Relaxed structures: Mg2CdZn3O6

One point defect at a time was put into Mg2CdZn3O6: Mg vacancy (site 2 of 2); Zn vacancy; Mg interstitial. The perfect cell has 24 atoms. Its lattice was held, and the atoms relaxed.

A neutral Mg vacancy (site 2 of 2) in Mg2CdZn3O6 (R3), 24-atom cell, spin-polarized, relaxed in PBEsol:
23
Lattice="0 2.8682 4.968 0 2.8682 -4.968 -10.4724 -2.8682 -1.656" pbc="T T T"
O -3.339 1.968 -3.483
O -8.506 1.824 -3.443
Mg -7.846 0 -3.312
O -5.848 0 -3.312
Zn -5.231 1.937 -3.328
Zn -0.001 1.927 -3.267
O -8.506 -0.798 -1.666
Cd -7.938 2.868 -1.656
O -5.758 2.868 -1.656
O -0.471 2.868 -1.656
Zn -0.001 4.734 -1.665
Zn -5.231 -0.954 -1.627
Mg -7.915 0 0
O -5.935 0 0
Mg -2.505 0 0
O -0.513 0 0
O -3.339 1.736 0.038
Zn -5.231 1.886 -0.013
Zn -0.001 1.944 -0.036
O -8.506 1.842 0.142
Cd -2.662 2.868 1.656
O -0.466 2.868 1.656
O -3.339 2.033 3.446

A neutral Zn vacancy in Mg2CdZn3O6 (R3), 24-atom cell, spin-polarized, relaxed in PBEsol:
23
Lattice="0 2.8682 4.968 0 2.8682 -4.968 -10.4724 -2.8682 -1.656" pbc="T T T"
O -8.453 1.817 -3.457
Mg -7.863 -0.034 -3.35
Zn -10.399 1.904 -3.317
Zn -0.276 1.959 -3.268
O -2.496 2.052 -3.309
Zn -10.44 -0.922 -1.669
O -8.514 -0.828 -1.699
Zn -5.284 -0.933 -1.602
Cd -7.899 2.825 -1.645
Mg -2.647 2.898 -1.601
O -0.638 2.962 -1.54
O -5.771 2.993 -1.368
O -6.083 0.193 -0.323
Mg -2.507 0.013 -0.057
O -0.509 0.061 -0.088
O -3.272 1.789 -0.13
Mg -8.025 0.049 -0.033
Zn -5.216 1.824 0.018
O -8.74 1.88 0.127
O -5.91 2.482 1.653
Cd -2.74 2.83 1.669
O -0.479 2.823 1.669
O -3.32 1.847 3.484

A neutral Mg interstitial in Mg2CdZn3O6 (R3), 24-atom cell, relaxed in PBEsol:
25
Lattice="0 2.8682 4.968 0 2.8682 -4.968 -10.4724 -2.8682 -1.656" pbc="T T T"
O -8.758 1.817 -3.567
O -3.382 2.18 -3.463
O -5.847 -0.003 -3.26
Zn -5.321 1.945 -3.338
Zn -0.013 2.063 -3.319
Mg -7.878 0.154 -3.184
O -0.989 2.947 -1.814
O -8.953 -0.487 -1.708
Mg -3.019 2.934 -1.701
Zn -5.279 -0.915 -1.541
O -5.145 2.807 -1.541
Cd -7.32 2.723 -1.059
Mg -8.022 -0.065 -0.083
O -0.479 0.134 -0.099
Mg -0.465 2.224 -0.055
O -6.013 0.046 0.034
Mg -2.478 0.012 -0.007
O -3.031 1.85 -0.044
Zn -5.022 1.77 0.179
O -8.668 1.659 0.604
O -0.692 3.082 1.664
Cd -2.849 3.033 1.754
Zn -9.042 0.638 2.374
Zn -0.26 1.824 3.073
O -3.319 1.98 3.506
